Relaxed structures: FeCoB2

Biaxial strain was applied to FeCoB2 in the (010) plane. Positive strain is tensile. Indices refer to the conventional cell of the ordered crystal (Pmn21). The atoms and the rest of the lattice relaxed, so that the only stress is the imposed one.

FeCoB2 (Pmn21), -0.5% biaxial strain in the (010) plane, spin-polarized, relaxed in PBE (VASP):
{"group": "Pmn2_1", "cell": {"a": 2.976, "b": 5.349, "c": 3.939}, "sites": [["B", "2a", 0, 0.2227, 0.6207], ["B", "2a", 0, 0.7102, 0.8785], ["Co", "2a", 0, 0.5756, 0.3769], ["Fe", "2a", 0, 0.0686, 0.1239]]}

FeCoB2 (Pmn21), -1% biaxial strain in the (010) plane, spin-polarized, relaxed in PBE (VASP):
{"group": "Pmn2_1", "cell": {"a": 2.961, "b": 5.381, "c": 3.919}, "sites": [["B", "2a", 0, 0.2227, 0.621], ["B", "2a", 0, 0.7103, 0.878], ["Co", "2a", 0, 0.5755, 0.3777], ["Fe", "2a", 0, 0.0683, 0.1233]]}

FeCoB2 (Pmn21), -1.5% biaxial strain in the (010) plane, spin-polarized, relaxed in PBE (VASP):
{"group": "Pmn2_1", "cell": {"a": 2.946, "b": 5.413, "c": 3.899}, "sites": [["B", "2a", 0, 0.2227, 0.6213], ["B", "2a", 0, 0.7104, 0.8775], ["Co", "2a", 0, 0.5754, 0.3784], ["Fe", "2a", 0, 0.0681, 0.1228]]}

FeCoB2 (Pmn21), -1.5% biaxial strain in the (010) plane, other dimensions held, spin-polarized, relaxed in PBE (VASP):
{"group": "Pmn2_1", "cell": {"a": 2.946, "b": 5.317, "c": 3.899}, "sites": [["B", "2a", 0, 0.2221, 0.6216], ["B", "2a", 0, 0.7105, 0.8775], ["Co", "2a", 0, 0.5755, 0.3772], ["Fe", "2a", 0, 0.0689, 0.1236]]}
